Relaxed structures: RuPdSi4

One point defect at a time was put into RuPdSi4: Si-on-Pd antisite; Ru vacancy. The perfect cell has 24 atoms. Its lattice was held, and the atoms relaxed.

RuPdSi4 (R-3m), relaxed in PBEsol (VASP):
{"group": "R-3m", "cell": {"a": 4.006, "c": 19.768}, "sites": [["Pd", "3a", 0, 0, 0], ["Ru", "3b", 0, 0, 0.5], ["Si", "6c", 0, 0, 0.1273], ["Si", "6c", 0, 0, 0.378]]}

A neutral Si-on-Pd antisite in RuPdSi4 (R-3m), 24-atom cell, relaxed in PBEsol (VASP):
{"group": "R-3m", "cell": {"a": 8.011, "c": 19.768}, "sites": [["Pd", "9e", 0, 0.5, 0], ["Ru", "3b", 0, 0, 0.5], ["Ru", "9d", 0, 0.5, 0.5], ["Si", "3a", 0, 0, 0], ["Si", "6c", 0, 0, 0.1307], ["Si", "6c", 0, 0, 0.3788], ["Si", "18h", 0.0019, 0.501, 0.1281], ["Si", "18h", 0.0058, 0.5029, 0.3791]]}

A neutral Ru vacancy in RuPdSi4 (R-3m), 24-atom cell, relaxed in PBEsol (VASP):
23
Lattice="4.0057 6.938 0 4.0057 -6.938 0 0 -4.6253 -6.5894" pbc="T T T"
Pd 2.009 -1.142 -6.526
Pd 2.128 -7.771 -6.329
Pd 0.333 -4.661 -6.329
Si 6.104 -5.671 -5.788
Si 4.139 -2.269 -5.788
Si 3.964 -9.264 -5.547
Si 1.974 -5.787 -4.843
Si 4.019 -4.606 -4.482
Si 1.791 -1.267 -4.051
Si 5.926 -1.262 -3.924
Si 3.863 2.311 -3.924
Ru 5.827 -5.845 -3.388
Ru 3.851 -2.422 -3.388
Ru 3.856 4.55 -3.029
Si 3.757 -0.132 -2.662
Si 5.804 -3.576 -2.427
Si 4.008 -6.978 -2.233
Si 1.96 -3.43 -2.233
Si 5.887 1.097 -2.236
Si 4.042 -2.207 -0.915
Si 2.103 1.151 -0.915
Si 4.034 4.653 -0.674
Pd 4.398 0.238 -0.379
